Relaxed structures: HfSnSe4

Sheets with different numbers of (100) layers were taken from layered HfSnSe4, stacked as in the bulk. Indices refer to the conventional cell of the ordered crystal (P2/m). On the hexagonal axes of the simpler crystal in which Hf and Sn aren't told apart, (100) is of the type {0001}. Each sheet stands free in vacuum, and its atoms and in-plane lattice relaxed.

A sheet of HfSnSe4 (P2/m), 1 layer, relaxed in PBE+D3(BJ) (VASP):
6
Lattice="3.7332 0 0 0 6.6696 0 0 0 16.1742" pbc="T T F"
Se 1.867 1.149 6.492
Se 0 4.386 6.487
Sn 0 0 8.087
Hf 1.867 3.335 8.087
Se 0 2.283 9.687
Se 1.867 5.52 9.682

A sheet of HfSnSe4 (P2/m), 2 layers, relaxed in PBE+D3(BJ) (VASP):
12
Lattice="3.7287 0 0 0 6.6724 0 0 0 22.1968" pbc="T T F"
Se 1.864 1.182 6.438
Se 0 4.385 6.435
Sn 0 6.668 8.004
Hf 1.864 3.354 8.064
Se 0 2.288 9.637
Se 1.864 5.55 9.625
Se 1.864 1.29 12.572
Se 0 4.552 12.56
Hf 1.864 3.485 14.133
Sn 0 0.171 14.192
Se 0 2.454 15.761
Se 1.864 5.657 15.758
